Crystal record: NaLiSc2F8 (P2/m)

This crystal was derived from NaScF4 (R-3m; itself made from CaF2 by substitution) by replacing 50% of the Na by Li in an ordered pattern.

Method
PBE: plane-wave DFT (VASP), gave the structure
SevenNet-0: machine-learned potential, relaxed for itself
r2SCAN: meta-GGA DFT (GPAW), at the PBE geometry

Computing times, on virtual CPUs of a shared server
Method | k-points | One run
PBE (VASP) | 7×4×4 | not given
r2SCAN (GPAW) | 7×4×4 | 9.7 min on 6 CPUs
SevenNet-0 | n/a | under 1 s on 1 CPU
One run is the wall time to compute the 12-atom cell from scratch, at fixed geometry with those k-points, plus any analysis of its bands, orbitals and charges, which differs between methods.

A machine-learned potential finds that this structure, once disturbed, distorts and gains at least 41 meV per atom.

Structure
data_NaLiSc2F8
_symmetry_space_group_name_H-M 'P2/m'
_symmetry_Int_Tables_number 10
_cell_length_a 6.413
_cell_length_b 3.76
_cell_length_c 6.456
_cell_angle_alpha 90
_cell_angle_beta 110.81
_cell_angle_gamma 90
loop_
_atom_site_label
_atom_site_fract_x
_atom_site_fract_y
_atom_site_fract_z
F1 0.3322 0 0.0954
F2 0.3369 0.5 0.6381
F3 0.0652 0.5 0.8534
F4 0.0943 0 0.3693
Li1 0.5 0.5 0
Na1 0.5 0 0.5
Sc1 0 0 0
Sc2 0 0.5 0.5

Na has 8 F at 2.43 to 2.47 Å; Li has 8 F at 2.19 to 2.61 Å; Sc has 8 F at 2.00 to 2.24 Å.

Properties
Property | PBE | SevenNet-0 | r2SCAN
Band gap (eV) | 5.96 | n/a | 6.61
Formation energy (eV/atom) | −3.503 | −3.493 | n/a
Volume per atom (Å³) | 12.13 | 12.16 | n/a
Bulk modulus (GPa) | 63 | 59 | n/a
Mean electronic permittivity | 2.43 | n/a | n/a
Shear modulus (GPa) | 17 | 16 | n/a

In PBE the gap is nearly direct in this ordered cell; the valence edge is mainly F p; the conduction edge is mainly Sc d.

Stability
At 0 K, PBE finds it unstable, with imaginary vibration at the zone centre (down to 184i cm⁻¹).